Crystal record: Sr2Cd4TlIn (R-3m)

This crystal was derived from Sr2Hg4TlIn (R-3m; itself made from SrHg2Tl by substitution) by replacing Hg by Cd.

How was it computed?
VASP relaxed the cell in PBEsol, with PBE PAW potentials (Sr_sv, Cd, In_d, Tl_d), a 450 eV cutoff, Gaussian smearing of 0.1 eV. A copy was also relaxed with the machine-learned potential PET-OMAD-S.

Computing times, on virtual CPUs of a shared server
Method | k-points | One run
PBEsol (VASP) | 9×9×9 | 3.3 min on 4 CPUs
LAK (VASP) | 9×9×9 | 11 min on 12 CPUs
PET-OMAD-S | n/a | under 1 s on 1 CPU
One run is the wall time to compute the 8-atom cell from scratch, at fixed geometry with those k-points, plus any analysis of its bands, orbitals and charges, which differs between methods.

The density of states is a broadened average over interpolated bands, and can be 20% or more from the value at the Fermi level itself.

Where are the atoms?
The crystal is trigonal (R-3m). Its primitive cell in POSCAR format:
Sr2Cd4TlIn
1.0
0 4.5534 2.6289
0 0 -5.2578
-8.608 -1.5178 2.6289
Sr In Cd Tl
2 1 4 1
Direct
0.2499 0.4998 0.7496
0.7501 0.5002 0.2504
0 0 0
0.6263 0.2525 0.8788
0.8762 0.7524 0.6286
0.1238 0.2476 0.3714
0.3737 0.7475 0.1212
0.5 0 0.5

What is known of its stability?
At 0 K, PET-OMAD-S finds a vibration that is very soft or unstable.

What does the calculation predict?
Method | Formation energy (eV/atom) | Volume per atom (Å³) | Bulk modulus (GPa) | Density of states at E_F (states/eV per atom)
PBEsol | −0.254 | 25.76 | n/a | 0.39
PET-OMAD-S | −0.258 | 25.72 | 36 | n/a

It has no band gap in PBEsol.